Relaxed structures: PbAl2HfO6

In PbAl2HfO6, every Hf atom was replaced by Ti, Zr or Sn. Each began in the structure of PbAl2HfO6, and the atoms and the lattice relaxed within its symmetry.

PbAl2HfO6 (P4/mmm), unstable to distortion according to a learned potential, relaxed in PBEsol (GPAW):
{"group": "P4/mmm", "cell": {"a": 3.69, "c": 7.457}, "sites": [["Al", "2g", 0, 0, 0.2557], ["Hf", "1d", 0.5, 0.5, 0.5], ["O", "1a", 0, 0, 0], ["O", "1b", 0, 0, 0.5], ["O", "4i", 0, 0.5, 0.2874], ["Pb", "1c", 0.5, 0.5, 0]]}

PbAl2HfO6 (P4/mmm), unstable to distortion according to a learned potential, relaxed in SCAN (VASP):
{"group": "P4/mmm", "cell": {"a": 3.673, "c": 7.396}, "sites": [["Al", "2g", 0, 0, 0.2559], ["Hf", "1d", 0.5, 0.5, 0.5], ["O", "1a", 0, 0, 0], ["O", "1b", 0, 0, 0.5], ["O", "4i", 0, 0.5, 0.2864], ["Pb", "1c", 0.5, 0.5, 0]]}

PbAl2TiO6 (P4/mmm), unstable to distortion according to a learned potential, relaxed in PBEsol (GPAW):
{"group": "P4/mmm", "cell": {"a": 3.677, "c": 7.403}, "sites": [["Al", "2g", 0, 0, 0.2574], ["O", "1a", 0, 0, 0], ["O", "1b", 0, 0, 0.5], ["O", "4i", 0, 0.5, 0.2886], ["Pb", "1c", 0.5, 0.5, 0], ["Ti", "1d", 0.5, 0.5, 0.5]]}

PbAl2TiO6 (P4/mmm), unstable to distortion according to a learned potential, relaxed in SCAN (VASP):
{"group": "P4/mmm", "cell": {"a": 3.663, "c": 7.35}, "sites": [["Al", "2g", 0, 0, 0.2575], ["O", "1a", 0, 0, 0], ["O", "1b", 0, 0, 0.5], ["O", "4i", 0, 0.5, 0.2867], ["Pb", "1c", 0.5, 0.5, 0], ["Ti", "1d", 0.5, 0.5, 0.5]]}

PbAl2ZrO6 (P4/mmm), unstable to distortion according to a learned potential, relaxed in SCAN (VASP):
{"group": "P4/mmm", "cell": {"a": 3.683, "c": 7.422}, "sites": [["Al", "2g", 0, 0, 0.2545], ["O", "1a", 0, 0, 0], ["O", "1b", 0, 0, 0.5], ["O", "4i", 0, 0.5, 0.284], ["Pb", "1c", 0.5, 0.5, 0], ["Zr", "1d", 0.5, 0.5, 0.5]]}

PbAl2SnO6 (P4/mmm), unstable to distortion according to a learned potential, relaxed in r2SCAN (VASP):
{"group": "P4/mmm", "cell": {"a": 3.747, "c": 7.374}, "sites": [["Al", "2g", 0, 0, 0.2565], ["O", "1a", 0, 0, 0], ["O", "1b", 0, 0, 0.5], ["O", "4i", 0, 0.5, 0.2794], ["Pb", "1c", 0.5, 0.5, 0], ["Sn", "1d", 0.5, 0.5, 0.5]]}

PbAl2SnO6 (P4/mmm), unstable to distortion according to a learned potential, relaxed in PBEsol (GPAW):
{"group": "P4/mmm", "cell": {"a": 3.756, "c": 7.402}, "sites": [["Al", "2g", 0, 0, 0.2549], ["O", "1a", 0, 0, 0], ["O", "1b", 0, 0, 0.5], ["O", "4i", 0, 0.5, 0.2774], ["Pb", "1c", 0.5, 0.5, 0], ["Sn", "1d", 0.5, 0.5, 0.5]]}

PbAl2SnO6 (P4/mmm), unstable to distortion according to a learned potential, relaxed in SCAN (VASP):
{"group": "P4/mmm", "cell": {"a": 3.731, "c": 7.341}, "sites": [["Al", "2g", 0, 0, 0.2553], ["O", "1a", 0, 0, 0], ["O", "1b", 0, 0, 0.5], ["O", "4i", 0, 0.5, 0.2783], ["Pb", "1c", 0.5, 0.5, 0], ["Sn", "1d", 0.5, 0.5, 0.5]]}

PbAl2TiO6 (P4/mmm), held on the lattice of PbAl2HfO6, relaxed in SCAN (VASP):
{"group": "P4/mmm", "cell": {"a": 3.673, "c": 7.396}, "sites": [["Al", "2g", 0, 0, 0.2582], ["O", "1a", 0, 0, 0], ["O", "1b", 0, 0, 0.5], ["O", "4i", 0, 0.5, 0.2871], ["Pb", "1c", 0.5, 0.5, 0], ["Ti", "1d", 0.5, 0.5, 0.5]]}
